Tetragonal Ti2TaNbN4 from first principles

The starting structure is that of NbN (Fm-3m), with 1/2 of the Nb replaced by Ti and 1/4 of the Nb replaced by Ta in one ordered arrangement.

Structure relaxed by PBEsol in our DFT code. Relaxed separately: the hybrid HSE06 (our DFT code), the hybrid HISS+SOC (our DFT code) and the machine-learned potential MACE-MPA-0.

Computing times, on virtual CPUs of a shared AMD EPYC server
Method | k-points | One run
PBEsol (our DFT code) | 12×12×12 | 53 s on 1 CPU
r2SCAN (our DFT code) | 12×12×12 | 56 s on 1 CPU
mBEEF (VASP) | 12×12×12 | not given
HSE06 (our DFT code) | 10×10×10 | 46 s on 8 CPUs
HISS+SOC (our DFT code) | 10×10×10 | 3.8 min on 16 CPUs
MACE-MPA-0 | n/a | under 1 s on 1 CPU
One run is the wall time to compute the 8-atom cell from scratch, at fixed geometry with those k-points, plus any analysis of its bands, orbitals and charges, which differs between methods.

PBEsol: This metal's phonons change too much with the k-mesh or smearing to give. HSE06 tends to make a metal's bands too wide and its moments too large, so a GGA is often nearer to measurement. HISS+SOC tends to make a metal's bands too wide and its moments too large, so a GGA is often nearer to measurement. HISS is a doubly range-separated hybrid on PBE, with exact exchange only at middle range. The density of states is a broadened average over interpolated bands, and can be 20% or more from the value at the Fermi level itself.

The crystal is tetragonal (I4/mmm). Its primitive cell in POSCAR format:
Ti2TaNbN4
1.0
-2.1535 2.1535 4.2883
2.1535 -2.1535 4.2883
2.1535 2.1535 -4.2883
N Ti Nb Ta
4 2 1 1
Direct
0.748 0.748 0
0.252 0.252 0
0 0.5 0.5
0.5 0 0.5
0.75 0.25 0.5
0.25 0.75 0.5
0 0 0
0.5 0.5 0

At 0 K, MACE-MPA-0 finds it unstable, with imaginary vibration in a supercell of 64 atoms (down to 54i cm⁻¹).

Formation energy (eV/atom): PBEsol gives −1.537, HSE06 gives −1.420, MACE-MPA-0 gives −1.370
Volume per atom (Å³): PBEsol gives 9.94, HSE06 gives 9.96, HISS+SOC gives 9.87, MACE-MPA-0 gives 10.23
Bulk modulus (GPa): PBEsol gives 325, MACE-MPA-0 gives 274
Density of states at E_F (states/eV per atom): PBEsol gives 0.43, HSE06 gives 0.35, HISS+SOC gives 0.34
Shear modulus (GPa): PBEsol gives 176, MACE-MPA-0 gives 104
Debye temperature from elasticity (K): PBEsol gives 685, MACE-MPA-0 gives 534

It has no band gap in PBEsol. It has none in HSE06 or HISS+SOC either.